Hexagonal BaPtZn from first principles

The starting structure is a calculated one from the Open Quantum Materials Database.

Method
Our DFT code relaxed the cell in r2SCAN, with our DFT code's soft PAW datasets, plane waves to 500 eV, Gaussian smearing of 0.1 eV. A copy was also relaxed with the hybrid HSE06 (our DFT code).

Computing times, on virtual CPUs of a shared AMD EPYC server
Method | k-points | One run
r2SCAN (our DFT code) | 10×10×5 | 74 s on 1 CPU
r2SCAN-L (VASP) | 10×10×5 | not given
SCAN (GPAW) | 10×10×5 | not given
HSE06 (our DFT code) | 8×8×4 | 72 s on 6 CPUs
HSE12 (our DFT code) | 8×8×4 | 46 s on 6 CPUs
One run is the wall time to compute the 6-atom cell from scratch, at fixed geometry with those k-points, plus any analysis of its bands, orbitals and charges, which differs between methods.

The plasma energy is the unscreened one, from the bands' slopes on the Fermi surface, which was sampled on a fine grid of its own, and not on the k-mesh. It is not the plasmon's energy, which is shifted by transitions between bands. Among metals that have been measured, Drude fits to optical data mostly come within 10% of such values for simple and noble metals. They are up to about 40% lower for transition metals and their compounds, and lower still for strongly correlated ones. The mean over directions is a root mean square. Spin-orbit coupling can matter with Pt: in tests on metals with 5d elements, it lowered the plasma energy by 5% typically and 17% at most. The resistivity is only the part that phonons cause in a perfect, ordered crystal, by the Boltzmann equation with harmonic phonons and no thermal expansion. In tests, half of 74 compounds measured 1.1 to 2 times r2SCAN's value, or 1.2 to 2.1 times PBEsol's, in part from their defects. A quarter measured more, carbides often several times as much, and a few about a third less than was computed. Spin-orbit coupling is left out, and can matter with Pt: in tests with Ta, W, Re, Ir and Pt, leaving it out put the resistivity 4 to 36% low. The mean over directions is the inverse of the mean conductivity, and is near a polycrystal's value. HSE06 tends to make a metal's bands too wide and its moments too large, so a GGA is often nearer to measurement.

Structure
data_BaPtZn
_symmetry_space_group_name_H-M 'P63/mmc'
_symmetry_Int_Tables_number 194
_cell_length_a 4.446
_cell_length_b 4.446
_cell_length_c 9.121
_cell_angle_alpha 90
_cell_angle_beta 90
_cell_angle_gamma 120
loop_
_atom_site_label
_atom_site_fract_x
_atom_site_fract_y
_atom_site_fract_z
Zn1 0.6667 0.3333 0.25
Ba1 0 0 0
Pt1 0.3333 0.6667 0.25

Properties
Property | r2SCAN | HSE06
Formation energy (eV/atom) | −0.733 | −0.721
Volume per atom (Å³) | 26.02 | 26.48
Resistivity from phonons at 300 K (mean over directions), in μΩ cm | 16.6 | n/a
Drude plasma energy (mean over directions), in eV | 4.07 | n/a

It has no band gap in r2SCAN. It has none in HSE06 or HSE12 either.

Stability
At 0 K, r2SCAN finds no imaginary vibration in a supercell of 192 atoms.